Relaxed structures: NbW2MoS8

One point defect at a time was put into NbW2MoS8: W vacancy (site 1 of 2); Nb-on-W antisite (site 1 of 2); Nb-on-W antisite (site 2 of 2). The perfect cell has 36 atoms. Its lattice was held, and the atoms relaxed.

A neutral W vacancy (site 1 of 2) in NbW2MoS8 (P3m1), 36-atom cell, relaxed in PBE+D3(BJ) (VASP):
35
Lattice="0 5.5207 0 4.781 -2.7603 0 0 0 -24.0465" pbc="T T T"
S 1.594 -0.92 -22.594
S 0 1.84 -22.594
S 3.187 1.84 -22.594
Mo 3.187 -1.84 -21.044
Mo 1.594 0.92 -21.044
Mo 0 3.68 -21.044
S 1.594 -0.92 -19.492
S 0 1.84 -19.492
S 3.187 1.84 -19.492
S 3.187 -1.84 -16.633
S 1.594 0.92 -16.636
S 0 3.68 -16.635
Nb 1.593 -0.92 -15.03
Nb 0 1.84 -15.03
Nb 3.187 1.84 -15.03
S 3.187 -1.84 -13.42
S 1.594 0.92 -13.426
S 0 3.68 -13.424
S 1.591 -0.835 -10.545
S 0.075 1.799 -10.545
S 3.115 1.795 -10.545
W 0 3.68 -9.335
W 1.594 0.92 -8.728
S 4.778 -0.839 -7.517
S 3.259 1.802 -7.517
S 1.525 4.557 -7.517
S 3.187 -1.84 -4.578
S 1.594 0.92 -4.579
S 0 3.68 -4.572
W 1.593 -0.92 -3.013
W 0.001 1.84 -3.013
W 3.187 1.84 -3.013
S 3.187 -1.84 -1.452
S 1.594 0.92 -1.451
S 0 3.68 -1.451

A neutral Nb-on-W antisite (site 1 of 2) in NbW2MoS8 (P3m1), 36-atom cell, relaxed in PBE+D3(BJ) (VASP):
{"group": "P31m", "cell": {"a": 5.521, "c": 24.046}, "sites": [["Mo", "1a", 0, 0, 0.8749], ["Mo", "2b", "1/3", "2/3", 0.8749], ["Nb", "1a", 0, 0, 0.3749], ["Nb", "3c", 0, 0.6667, 0.6251], ["S", "1a", 0, 0, 0.0602], ["S", "1a", 0, 0, 0.1901], ["S", "1a", 0, 0, 0.5584], ["S", "1a", 0, 0, 0.692], ["S", "2b", "1/3", "2/3", 0.0602], ["S", "2b", "1/3", "2/3", 0.1901], ["S", "2b", "1/3", "2/3", 0.5584], ["S", "2b", "1/3", "2/3", 0.692], ["S", "3c", 0, 0.6601, 0.4401], ["S", "3c", 0, 0.6605, 0.3095], ["S", "3c", 0, 0.6667, 0.8103], ["S", "3c", 0, 0.6667, 0.9393], ["W", "2b", "1/3", "2/3", 0.3748], ["W", "3c", 0, 0.6667, 0.1252]]}

A neutral Nb-on-W antisite (site 2 of 2) in NbW2MoS8 (P3m1), 36-atom cell, relaxed in PBE+D3(BJ) (VASP):
{"group": "P31m", "cell": {"a": 5.521, "c": 24.046}, "sites": [["Mo", "3c", 0, 0.3333, 0.8756], ["Nb", "1a", 0, 0, 0.1245], ["Nb", "1a", 0, 0, 0.6254], ["Nb", "2b", "1/3", "2/3", 0.6254], ["S", "1a", 0, 0, 0.3095], ["S", "1a", 0, 0, 0.4393], ["S", "1a", 0, 0, 0.8112], ["S", "1a", 0, 0, 0.9401], ["S", "2b", "1/3", "2/3", 0.3095], ["S", "2b", "1/3", "2/3", 0.4393], ["S", "2b", "1/3", "2/3", 0.8112], ["S", "2b", "1/3", "2/3", 0.9401], ["S", "3c", 0, 0.3333, 0.5586], ["S", "3c", 0, 0.3333, 0.6922], ["S", "3c", 0, 0.3396, 0.0592], ["S", "3c", 0, 0.3396, 0.1899], ["W", "2b", "1/3", "2/3", 0.1245], ["W", "3c", 0, "1/3", 0.3744]]}
